Nb2AuAl3 (R-3m)

This crystal was derived from Hf2NiAl3 (R-3m) by replacing Hf by Nb, then replacing Ni by Au.

We optimised the atoms and lattice with plane-wave r2SCAN in our DFT code, keeping the symmetry. We then ran RPA@r2SCAN (VASP) on the result. For comparison we relaxed it with the hybrid HSE06 (our DFT code) and PBEsol (our DFT code).

Computing times, on virtual CPUs of a shared AMD EPYC server
Method | k-points | One run
r2SCAN (our DFT code) | 9×9×9 | 42 s on 1 CPU
r2SCAN (VASP) | 9×9×9 | not given
PBEsol (our DFT code) | 9×9×9 | 30 s on 1 CPU
r2SCAN (our DFT code, second run) | 9×9×9 | 30 s on 1 CPU
HSE06 (our DFT code) | 9×9×9 | 30 s on 8 CPUs
RPA@r2SCAN (VASP) | n/a | not given
One run is the wall time to compute the 6-atom cell from scratch, at fixed geometry with those k-points, plus any analysis of its bands, orbitals and charges, which differs between methods. The RPA's time for a cell covers about twenty starts of its program, on the primitive cell and several k-meshes, which count as one run.

The RPA's numerical error is about 5 meV per atom in a crystal with a clear gap and 15 in one without, or at times three times that, so it doesn't resolve smaller differences.

Trigonal, R-3m (No. 166, hexagonal axes), with a = 5.205 Å, c = 12.293 Å
Al 9d (0, 1/2, 1/2)
Au 3a (0, 0, 0)
Nb 6c (0, 0, 0.3810)

Property | Method and value
Formation energy (eV/atom) | r2SCAN gives −0.513, HSE06 gives −0.518, PBEsol gives −0.453, RPA@r2SCAN gives −0.451
Volume per atom (Å³) | r2SCAN gives 16.03, HSE06 gives 15.93, PBEsol gives 15.82
Bulk modulus (GPa) | r2SCAN gives 166, HSE06 gives 167, PBEsol gives 165
Shear modulus (GPa) | r2SCAN gives 114, HSE06 gives 116, PBEsol gives 111
Debye temperature from elasticity (K) | r2SCAN gives 494, HSE06 gives 496, PBEsol gives 486
Highest TO phonon at Γ (cm⁻¹) | HSE06 gives 534, PBEsol gives 534

It has no band gap in r2SCAN. It has none in HSE06 either.

At 0 K, PBEsol finds no imaginary vibration at the zone centre.